Crystal record: CaZrGa2Si2 (Imm2)

CaZrGa2Si2 was modelled from BaZrGe2Si2 (Imm2; itself made from CeGeSi by substitution) by replacing Ba by Ca, then replacing Ge by Sn, then replacing Sn by Ga.

PBE: plane-wave DFT (VASP), gave the structure
PET-OMat-S: machine-learned potential, relaxed for itself

Computing times, on virtual CPUs of a shared server
Method | k-points | One run
PBE (VASP) | 10×10×10 | 2.9 min on 2 CPUs
PET-OMat-S | n/a | under 1 s on 1 CPU
One run is the wall time to compute the 6-atom cell from scratch, at fixed geometry with those k-points, plus any analysis of its bands, orbitals and charges, which differs between methods.

The cell's proportions changed by 57% as it relaxed. A machine-learned potential finds that this structure, once disturbed, distorts and gains at least 6 meV per atom. The density of states is a broadened average over interpolated bands, and can be 20% or more from the value at the Fermi level itself.

The crystal is orthorhombic (Imm2). Its primitive cell in JSON:
{"lattice_angstrom": [[0.0, -4.0615, 0.0], [-3.9872, 0.0, 0.0], [1.9936, -2.0308, -7.0736]], "species": ["Si", "Si", "Ga", "Ga", "Zr", "Ca"], "fractional": [[0.4957, 0.5043, 0.0086], [0.7525, 0.7475, 0.495], [0.6662, 0.3338, 0.6676], [0.9151, 0.5849, 0.1699], [0.3324, 0.1676, 0.3351], [0.0821, 0.9179, 0.8358]]}

Formation energy (eV/atom): PBE gives −0.383, PET-OMat-S gives −0.361
Volume per atom (Å³): PBE gives 19.09, PET-OMat-S gives 19.16
Density of states at E_F (states/eV per atom): PBE gives 0.26

It has no band gap in PBE.

At 0 K, PET-OMat-S finds it unstable, with imaginary vibration at the zone centre (down to 28i cm⁻¹).